Crystal record: MgSn2ZnO4 (P4/mmm)

This crystal was built from Mg3ZnO4 (Cmmm) by relaxing it anew from a structure of space group Pm-3m, then replacing 66.7% of the Mg by Sn in an ordered pattern.

How was it computed?
Structure relaxed by PBEsol in the program VASP. Relaxed separately: the machine-learned potential MACE-MPA-0.

Computing times, on virtual CPUs of a shared server
Method | k-points | One run
PBEsol (VASP) | 9×9×9 | 3.1 min on 1 CPU
MACE-MPA-0 | n/a | under 1 s on 1 CPU
One run is the wall time to compute the 8-atom cell from scratch, at fixed geometry with those k-points, plus any analysis of its bands, orbitals and charges, which differs between methods.

A machine-learned potential finds that this structure, once disturbed, distorts and gains at least 385 meV per atom. The density of states is a broadened average over interpolated bands, and can be 20% or more from the value at the Fermi level itself.

What does the calculation predict?
Property | Method and value
Formation energy (eV/atom) | PBEsol gives −1.251, MACE-MPA-0 gives −1.257
Volume per atom (Å³) | PBEsol gives 13.27, MACE-MPA-0 gives 14.00
Bulk modulus (GPa) | MACE-MPA-0 gives 101
Density of states within 0.4 eV of E_F (states/eV per atom) | PBEsol gives 0.17

It has no band gap in PBEsol, and the states at the Fermi level are mainly O p and Sn s.

What is known of its stability?
At 0 K, MACE-MPA-0 finds it unstable, with imaginary vibration at the zone centre (down to 320i cm⁻¹).

Where are the atoms?
The crystal is tetragonal (P4/mmm). Its primitive cell in fractional coordinates:
a, b, c = 4.765, 4.765, 4.673 Å; α, β, γ = 90°, 90°, 90°
O 0.5 0 0
O 0.5 0.5 0.5
O 0 0 0.5
O 0 0.5 0
Sn 0 0.5 0.5
Sn 0.5 0 0.5
Mg 0.5 0.5 0
Zn 0 0 0